Computed properties of MoSn3S7Te (P3m1)

MoSn3S7Te was derived from HfSn3S7Te (P3m1; itself made from SnS2 by substitution) by replacing Hf by Mo.

We optimised the atoms and lattice with plane-wave r2SCAN+rVV10 in VASP, keeping the symmetry. We then ran the hybrid HSE06 (VASP) and TPSS (VASP) on the result. For comparison we relaxed it with rev-vdW-DF2 (VASP).

Computing times, on virtual CPUs of a shared Intel Xeon server
Method | k-points | One run
r2SCAN+rVV10 (VASP) | 10×10×2 | 4.3 min on 8 CPUs
rev-vdW-DF2 (VASP) | 10×10×2 | 2.8 min on 8 CPUs
TPSS (VASP) | 10×10×2 | 13 min on 2 CPUs
HSE06 (VASP) | 10×10×2 | 55 min on 16 CPUs
One run is the wall time to compute the 12-atom cell from scratch, at fixed geometry with those k-points, plus any analysis of its bands, orbitals and charges, which differs between methods. HSE06 (VASP) takes its exact exchange from every second k-point along each axis.

A machine-learned potential finds that this structure, once disturbed, distorts and gains at least 41 meV per atom. The formation energy's elemental references include the S8 molecule. HSE06 tends to make a metal's bands too wide and its moments too large, so a GGA is often nearer to measurement. The density of states is a broadened average over interpolated bands, and can be 20% or more from the value at the Fermi level itself.

The crystal is trigonal (P3m1). Its primitive cell in fractional coordinates:
a, b, c = 3.612, 3.612, 24.21 Å; α, β, γ = 90°, 90°, 120°
S 0.6667 0.3333 0.3914
S 0.3333 0.6667 0.1147
S 0 0 0.992
S 0.6667 0.3333 0.8663
S 0.3333 0.6667 0.6247
S 0 0 0.5126
S 0 0 0.7439
Sn 0.3333 0.6667 0.3306
Sn 0.6667 0.3333 0.0529
Sn 0.3333 0.6667 0.805
Te 0 0 0.247
Mo 0.6667 0.3333 0.5689

Property | r2SCAN+rVV10 | HSE06 | rev-vdW-DF2 | TPSS
Formation energy (eV/atom) | −0.456 | n/a | −0.418 | n/a
Volume per atom (Å³) | 22.80 | n/a | 22.64 | n/a
Density of states within 0.4 eV of E_F (states/eV per atom) | 0.36 | 0.25 | 0.42 | 0.40

It has no band gap in r2SCAN+rVV10. It has none in HSE06 either.